Relaxed structures: YCo3Ga2

In YCo3Ga2, one Y atom in 6 (6-fold site) was replaced by Ti, Zr or La. All runs used one cell of 36 atoms, in which the atoms and the lattice relaxed.

YCo3Ga2 (P6/mmm), spin-polarized, relaxed in r2SCAN:
{"group": "P6/mmm", "cell": {"a": 8.773, "c": 4.006}, "sites": [["Co", "3f", 0, 0.5, 0], ["Co", "6l", 0.1855, 0.3711, 0], ["Ga", "6k", 0, 0.3074, 0.5], ["Y", "1a", 0, 0, 0], ["Y", "2d", "1/3", "2/3", 0.5]]}

Ti substituting for Y (6-fold site) in YCo3Ga2 (P6/mmm), 1 in 6, spin-polarized, relaxed in r2SCAN (doubtful):
{"group": "P6/mmm", "cell": {"a": 8.704, "c": 8.057}, "sites": [["Co", "3f", 0, 0.5, 0], ["Co", "3g", 0, 0.5, 0.5], ["Co", "6l", 0.1733, 0.3465, 0], ["Co", "6m", 0.1886, 0.3772, 0.5], ["Ga", "12n", 0, 0.3059, 0.2545], ["Ti", "1a", 0, 0, 0], ["Y", "1b", 0, 0, 0.5], ["Y", "4h", "1/3", "2/3", 0.2368]]}

Ti substituting for Y (6-fold site) in YCo3Ga2 (P6/mmm), 1 in 6, spin-polarized, relaxed in PBEsol:
{"group": "P6/mmm", "cell": {"a": 8.746, "c": 7.625}, "sites": [["Co", "3f", 0, 0.5, 0], ["Co", "3g", 0, 0.5, 0.5], ["Co", "6l", 0.1708, 0.3417, 0], ["Co", "6m", 0.1849, 0.3697, 0.5], ["Ga", "12n", 0, 0.3146, 0.2509], ["Ti", "1a", 0, 0, 0], ["Y", "1b", 0, 0, 0.5], ["Y", "4h", "1/3", "2/3", 0.2412]]}

Zr substituting for Y (6-fold site) in YCo3Ga2 (P6/mmm), 1 in 6, spin-polarized, relaxed in r2SCAN:
{"group": "P6/mmm", "cell": {"a": 8.72, "c": 8.042}, "sites": [["Co", "3f", 0, 0.5, 0], ["Co", "3g", 0, 0.5, 0.5], ["Co", "6l", 0.1784, 0.3568, 0], ["Co", "6m", 0.1882, 0.3764, 0.5], ["Ga", "12n", 0, 0.3057, 0.2524], ["Y", "1b", 0, 0, 0.5], ["Y", "4h", "1/3", "2/3", 0.2406], ["Zr", "1a", 0, 0, 0]]}

Zr substituting for Y (6-fold site) in YCo3Ga2 (P6/mmm), 1 in 6, spin-polarized, relaxed in PBEsol:
{"group": "P6/mmm", "cell": {"a": 8.782, "c": 7.601}, "sites": [["Co", "3f", 0, 0.5, 0], ["Co", "3g", 0, 0.5, 0.5], ["Co", "6l", 0.1763, 0.3526, 0], ["Co", "6m", 0.1841, 0.3681, 0.5], ["Ga", "12n", 0, 0.315, 0.2507], ["Y", "1b", 0, 0, 0.5], ["Y", "4h", "1/3", "2/3", 0.2462], ["Zr", "1a", 0, 0, 0]]}

La substituting for Y (6-fold site) in YCo3Ga2 (P6/mmm), 1 in 6, spin-polarized, relaxed in r2SCAN:
{"group": "P6/mmm", "cell": {"a": 8.807, "c": 8.024}, "sites": [["Co", "3f", 0, 0.5, 0], ["Co", "3g", 0, 0.5, 0.5], ["Co", "6l", 0.1881, 0.3761, 0], ["Co", "6m", 0.1849, 0.3697, 0.5], ["Ga", "12n", 0, 0.3108, 0.251], ["La", "1a", 0, 0, 0], ["Y", "1b", 0, 0, 0.5], ["Y", "4h", "1/3", "2/3", 0.2534]]}

La substituting for Y (6-fold site) in YCo3Ga2 (P6/mmm), 1 in 6, spin-polarized, relaxed in PBEsol:
{"group": "P6/mmm", "cell": {"a": 8.868, "c": 7.572}, "sites": [["Co", "3f", 0, 0.5, 0], ["Co", "3g", 0, 0.5, 0.5], ["Co", "6l", 0.183, 0.366, 0], ["Co", "6m", 0.1823, 0.3646, 0.5], ["Ga", "12n", 0, 0.319, 0.2511], ["La", "1a", 0, 0, 0], ["Y", "1b", 0, 0, 0.5], ["Y", "4h", "1/3", "2/3", 0.2506]]}
